Relaxed structures: SiO2

One point defect at a time was put into SiO2: O vacancy (site 1 of 8); O vacancy (site 4 of 8); O vacancy (site 6 of 8). The perfect cell has 24 atoms. Its lattice was held, and the atoms relaxed.

A neutral O vacancy (site 1 of 8) in SiO2 (P1), 24-atom cell, relaxed in PBEsol (GPAW):
23
Lattice="3.1034 -3.5012 -6.059 3.4112 -3.4506 6.032 -3.3843 -6.9786 -0.0093" pbc="T T T"
Si 2.315 -3.955 -4.582
O 3.628 -4.524 -3.758
Si -1.391 -8.157 -3.084
O 2.132 -7.769 -2.45
O 0.415 -5.813 -2.033
O -0.368 -8.368 -1.814
Si 0.868 -7.323 -1.539
O 6.044 -7.03 -0.124
O 1.256 -7.331 0.035
O 4.506 -8.504 1.503
O -0.402 -8.691 1.64
Si 0.76 -7.541 1.575
O 2.691 -10.477 1.938
O 0.976 -3.593 1.884
O 0.149 -6.147 2.158
O 5.2 -6.033 2.17
Si 3.286 -9.023 2.457
O 2.066 -7.937 2.473
Si 1.67 -2.212 2.515
Si 0.42 -4.749 2.932
O 0.607 -11.042 3.525
O 1.536 -4.892 4.133
Si 2.612 -3.642 4.32

A neutral O vacancy (site 4 of 8) in SiO2 (P1), 24-atom cell, relaxed in PBEsol (GPAW):
23
Lattice="3.1034 -3.5012 -6.059 3.4112 -3.4506 6.032 -3.3843 -6.9786 -0.0093" pbc="T T T"
Si 2.28 -4.027 -4.515
O 3.581 -4.441 -3.6
Si -1.313 -8.226 -3.207
O 2.319 -7.543 -2.272
O -0.132 -8.56 -2.12
O 0.217 -5.912 -2.047
Si 0.853 -7.365 -1.566
O 6.24 -7.364 -0.015
O 0.858 -7.462 0.061
O 4.411 -8.497 1.591
Si 0.445 -7.538 1.659
O 2.631 -10.49 1.809
O 5.113 -6.031 1.998
O 1.161 -3.417 1.957
O 0.139 -5.983 2.158
Si 3.121 -9.044 2.44
O 1.827 -8.036 2.433
Si 1.802 -1.932 2.46
Si 0.52 -4.599 2.956
O 0.792 -11.126 3.615
O -1.063 -9.263 3.996
O 1.678 -4.907 4.08
Si 2.827 -3.797 4.453

A neutral O vacancy (site 6 of 8) in SiO2 (P1), 24-atom cell, relaxed in PBEsol (GPAW):
23
Lattice="3.1034 -3.5012 -6.059 3.4112 -3.4506 6.032 -3.3843 -6.9786 -0.0093" pbc="T T T"
Si 2.165 -4.02 -4.582
O 3.478 -4.425 -3.699
Si -1.396 -8.256 -3.081
O 2.364 -7.719 -2.289
O 0.391 -5.899 -2.053
O 5.3 -5.751 -2.133
O -0.218 -8.469 -1.938
Si 0.956 -7.367 -1.55
O 5.94 -7.353 -0.129
O 1.287 -7.277 0.038
O 4.379 -8.581 1.506
O -0.539 -8.374 1.5
Si 0.78 -7.414 1.58
O 2.569 -10.529 1.934
O 1.045 -3.434 1.872
O 5.072 -6.056 2.082
O 0.423 -5.976 2.246
Si 1.616 -1.977 2.403
Si 3.181 -9.101 2.476
O 1.972 -8.012 2.524
Si 0.687 -4.576 3.043
O 3.99 -4.275 3.64
Si 2.564 -3.835 4.321
